Relaxed structures: ZrV2Ga4

In ZrV2Ga4, a fraction x of the V atoms was replaced by Mo. Every composition used one cell of 7 atoms with 2 of these sites, and the atoms and the lattice relaxed.

ZrV2Ga4 (I4/mmm), relaxed in r2SCAN (our DFT code):
{"group": "I4/mmm", "cell": {"a": 6.434, "c": 5.157}, "sites": [["Ga", "8h", 0.1969, 0.1969, 0.5], ["V", "4d", 0, 0.5, 0.25], ["Zr", "2a", 0, 0, 0]]}

ZrV2Ga4 (I4/mmm), relaxed in PBEsol (our DFT code):
{"group": "I4/mmm", "cell": {"a": 6.399, "c": 5.124}, "sites": [["Ga", "8h", 0.1974, 0.1974, 0.5], ["V", "4d", 0, 0.5, 0.25], ["Zr", "2a", 0, 0, 0]]}

ZrV2Ga4 (I4/mmm), relaxed in r2SCAN-L (VASP):
{"group": "I4/mmm", "cell": {"a": 6.439, "c": 5.178}, "sites": [["Ga", "8h", 0.1968, 0.1968, 0.5], ["V", "4d", 0, 0.5, 0.25], ["Zr", "2a", 0, 0, 0]]}

ZrV2Ga4 (I4/mmm), relaxed in HSE06 (our DFT code):
{"group": "I4/mmm", "cell": {"a": 6.434, "c": 5.146}, "sites": [["Ga", "8h", 0.1976, 0.1976, 0.5], ["V", "4d", 0, 0.5, 0.25], ["Zr", "2a", 0, 0, 0]]}

ZrVMoGa4 (I-4m2), relaxed in PBEsol (our DFT code):
{"group": "I-4m2", "cell": {"a": 6.438, "c": 5.203}, "sites": [["Ga", "8g", 0.1966, 0.1966, 0.5], ["Mo", "2d", 0, 0.5, 0.75], ["V", "2c", 0, 0.5, 0.25], ["Zr", "2a", 0, 0, 0]]}

ZrVMoGa4 (I-4m2), relaxed in r2SCAN-L (VASP):
{"group": "I-4m2", "cell": {"a": 6.482, "c": 5.255}, "sites": [["Ga", "8g", 0.1961, 0.1961, 0.5], ["Mo", "2d", 0, 0.5, 0.75], ["V", "2c", 0, 0.5, 0.25], ["Zr", "2a", 0, 0, 0]]}

ZrVMoGa4 (I-4m2), relaxed in HSE06 (our DFT code):
{"group": "I-4m2", "cell": {"a": 6.47, "c": 5.226}, "sites": [["Ga", "8g", 0.1968, 0.1968, 0.5], ["Mo", "2d", 0, 0.5, 0.75], ["V", "2c", 0, 0.5, 0.25], ["Zr", "2a", 0, 0, 0]]}

ZrMo2Ga4 (I4/mmm), relaxed in PBEsol (our DFT code):
{"group": "I4/mmm", "cell": {"a": 6.464, "c": 5.302}, "sites": [["Ga", "8h", 0.1961, 0.1961, 0.5], ["Mo", "4d", 0, 0.5, 0.25], ["Zr", "2a", 0, 0, 0]]}

ZrMo2Ga4 (I4/mmm), relaxed in r2SCAN-L (VASP):
{"group": "I4/mmm", "cell": {"a": 6.51, "c": 5.358}, "sites": [["Ga", "8h", 0.196, 0.196, 0.5], ["Mo", "4d", 0, 0.5, 0.25], ["Zr", "2a", 0, 0, 0]]}
